Relaxed structures: Y6P3TeS2

Shear strain was applied to Y6P3TeS2 between [100] and [010]. The strain is the decrease of the right angle between them, in hundredths of a radian. Indices refer to the conventional cell of the ordered crystal (C2/m). On the hexagonal axes of the simpler crystal in which S and Te aren't told apart, [010] is of the type <11-20> and [100] is of the type <10-10>. Only the atoms relaxed in the strained cells.

Y6P3TeS2 (C2/m), relaxed in optPBE-vdW (VASP):
{"group": "C2/m", "cell": {"a": 7.002, "b": 12.115, "c": 7.076, "beta": 109.31}, "sites": [["P", "2a", 0, 0, 0], ["P", "4g", 0, 0.3387, 0], ["S", "4h", 0, 0.1676, 0.5], ["Te", "2d", 0, 0.5, 0.5], ["Y", "4i", 0.2399, 0, 0.7679], ["Y", "8j", 0.235, 0.1748, 0.229]]}

Y6P3TeS2 (C2/m), relaxed in LDA (CP2K):
{"group": "C2/m", "cell": {"a": 6.835, "b": 11.819, "c": 6.887, "beta": 109.37}, "sites": [["P", "2a", 0, 0, 0], ["P", "4g", 0, 0.3392, 0], ["S", "4h", 0, 0.1677, 0.5], ["Te", "2d", 0, 0.5, 0.5], ["Y", "4i", 0.238, 0, 0.7645], ["Y", "8j", 0.2356, 0.1751, 0.2317]]}

Y6P3TeS2 (C2/m), +1.12% shear strain between [100] and [010], relaxed in r2SCAN (our DFT code):
{"group": "P-1", "cell": {"a": 6.945, "b": 6.984, "c": 7.058, "alpha": 70.69, "beta": 80.62, "gamma": 60.46}, "sites": [["P", "1a", 0, 0, 0], ["P", "2i", 0.3236, 0.3379, 0.0002], ["S", "2i", 0.3349, 0.8326, 0.4999], ["Te", "1g", 0, 0.5, 0.5], ["Y", "2i", 0.0005, 0.759, 0.7683], ["Y", "2i", 0.3489, 0.5902, 0.2291], ["Y", "2i", 0.3493, 0.0607, 0.7704]]}

Y6P3TeS2 (C2/m), +1.12% shear strain between [100] and [010], relaxed in PBEsol (our DFT code):
{"group": "P-1", "cell": {"a": 6.859, "b": 6.899, "c": 6.956, "alpha": 70.64, "beta": 80.59, "gamma": 60.45}, "sites": [["P", "1a", 0, 0, 0], ["P", "2i", 0.3219, 0.3388, 0.0001], ["S", "2i", 0.3354, 0.8323, 0.4999], ["Te", "1g", 0, 0.5, 0.5], ["Y", "2i", 0.0005, 0.7611, 0.7653], ["Y", "2i", 0.3497, 0.5895, 0.2309], ["Y", "2i", 0.3501, 0.0605, 0.7687]]}

Y6P3TeS2 (C2/m), +1.12% shear strain between [100] and [010], relaxed in HSE06 (our DFT code):
{"group": "P-1", "cell": {"a": 6.919, "b": 6.959, "c": 7.031, "alpha": 70.69, "beta": 80.62, "gamma": 60.45}, "sites": [["P", "1a", 0, 0, 0], ["P", "2i", 0.3231, 0.3382, 0.0001], ["S", "2i", 0.3351, 0.8325, 0.4999], ["Te", "1g", 0, 0.5, 0.5], ["Y", "2i", 0.0005, 0.7592, 0.768], ["Y", "2i", 0.3489, 0.5903, 0.2289], ["Y", "2i", 0.3493, 0.0606, 0.7706]]}

Y6P3TeS2 (C2/m), +2.25% shear strain between [100] and [010], relaxed in r2SCAN (our DFT code):
{"group": "P-1", "cell": {"a": 6.911, "b": 6.985, "c": 7.058, "alpha": 70.69, "beta": 80.76, "gamma": 60.95}, "sites": [["P", "1a", 0, 0, 0], ["P", "2i", 0.3236, 0.3377, 0.0003], ["S", "2i", 0.3349, 0.8326, 0.4998], ["Te", "1g", 0, 0.5, 0.5], ["Y", "2i", 0.001, 0.7588, 0.7683], ["Y", "2i", 0.3486, 0.5903, 0.2288], ["Y", "2i", 0.3495, 0.0606, 0.7702]]}

Y6P3TeS2 (C2/m), +2.25% shear strain between [100] and [010], relaxed in PBEsol (our DFT code):
{"group": "P-1", "cell": {"a": 6.825, "b": 6.899, "c": 6.956, "alpha": 70.64, "beta": 80.73, "gamma": 60.94}, "sites": [["P", "1a", 0, 0, 0], ["P", "2i", 0.3219, 0.3385, 0.0003], ["S", "2i", 0.3354, 0.8323, 0.4998], ["Te", "1g", 0, 0.5, 0.5], ["Y", "2i", 0.001, 0.7608, 0.7653], ["Y", "2i", 0.3495, 0.5896, 0.2306], ["Y", "2i", 0.3503, 0.0604, 0.7685]]}

Y6P3TeS2 (C2/m), +2.25% shear strain between [100] and [010], relaxed in HSE06 (our DFT code):
{"group": "P-1", "cell": {"a": 6.885, "b": 6.959, "c": 7.031, "alpha": 70.69, "beta": 80.76, "gamma": 60.94}, "sites": [["P", "1a", 0, 0, 0], ["P", "2i", 0.3231, 0.3379, 0.0003], ["S", "2i", 0.3351, 0.8325, 0.4998], ["Te", "1g", 0, 0.5, 0.5], ["Y", "2i", 0.0011, 0.7589, 0.768], ["Y", "2i", 0.3486, 0.5904, 0.2287], ["Y", "2i", 0.3495, 0.0604, 0.7703]]}

Y6P3TeS2 (C2/m), +3.38% shear strain between [100] and [010], relaxed in r2SCAN (our DFT code):
{"group": "P-1", "cell": {"a": 6.877, "b": 6.985, "c": 7.058, "alpha": 70.69, "beta": 80.9, "gamma": 61.43}, "sites": [["P", "1a", 0, 0, 0], ["P", "2i", 0.3236, 0.3374, 0.0005], ["S", "2i", 0.3349, 0.8327, 0.4997], ["Te", "1g", 0, 0.5, 0.5], ["Y", "2i", 0.0016, 0.7585, 0.7683], ["Y", "2i", 0.3484, 0.5904, 0.2286], ["Y", "2i", 0.3497, 0.0605, 0.77]]}

Y6P3TeS2 (C2/m), +3.38% shear strain between [100] and [010], relaxed in PBEsol (our DFT code):
{"group": "P-1", "cell": {"a": 6.792, "b": 6.9, "c": 6.956, "alpha": 70.64, "beta": 80.88, "gamma": 61.43}, "sites": [["P", "1a", 0, 0, 0], ["P", "2i", 0.3219, 0.3383, 0.0004], ["S", "2i", 0.3354, 0.8324, 0.4997], ["Te", "1g", 0, 0.5, 0.5], ["Y", "2i", 0.0016, 0.7606, 0.7653], ["Y", "2i", 0.3493, 0.5897, 0.2304], ["Y", "2i", 0.3505, 0.0603, 0.7683]]}

Y6P3TeS2 (C2/m), +3.38% shear strain between [100] and [010], relaxed in optPBE-vdW (VASP):
{"group": "P-1", "cell": {"a": 6.894, "b": 7.004, "c": 7.076, "alpha": 70.68, "beta": 80.9, "gamma": 61.43}, "sites": [["P", "1a", 0, 0, 0], ["P", "2i", 0.3226, 0.3379, 0.0005], ["S", "2i", 0.3351, 0.8326, 0.4997], ["Te", "1g", 0, 0.5, 0.5], ["Y", "2i", 0.0017, 0.7593, 0.7679], ["Y", "2i", 0.3489, 0.5905, 0.2283], ["Y", "2i", 0.3503, 0.0598, 0.7703]]}

Y6P3TeS2 (C2/m), +3.38% shear strain between [100] and [010], relaxed in HSE06 (our DFT code):
{"group": "P-1", "cell": {"a": 6.851, "b": 6.96, "c": 7.031, "alpha": 70.69, "beta": 80.9, "gamma": 61.43}, "sites": [["P", "1a", 0, 0, 0], ["P", "2i", 0.3231, 0.3376, 0.0004], ["S", "2i", 0.3351, 0.8325, 0.4997], ["Te", "1g", 0, 0.5, 0.5], ["Y", "2i", 0.0017, 0.7587, 0.768], ["Y", "2i", 0.3484, 0.5905, 0.2284], ["Y", "2i", 0.3497, 0.0603, 0.7701]]}

Y6P3TeS2 (C2/m), +3.38% shear strain between [100] and [010], relaxed in LDA (CP2K):
{"group": "P-1", "cell": {"a": 6.727, "b": 6.836, "c": 6.888, "alpha": 70.62, "beta": 80.87, "gamma": 61.42}, "sites": [["P", "1a", 0, 0, 0], ["P", "2i", 0.3217, 0.3384, 0.0004], ["S", "2i", 0.3354, 0.8324, 0.4997], ["Te", "1g", 0, 0.5, 0.5], ["Y", "2i", 0.0015, 0.7612, 0.7645], ["Y", "2i", 0.3496, 0.5895, 0.2311], ["Y", "2i", 0.3507, 0.0603, 0.7677]]}
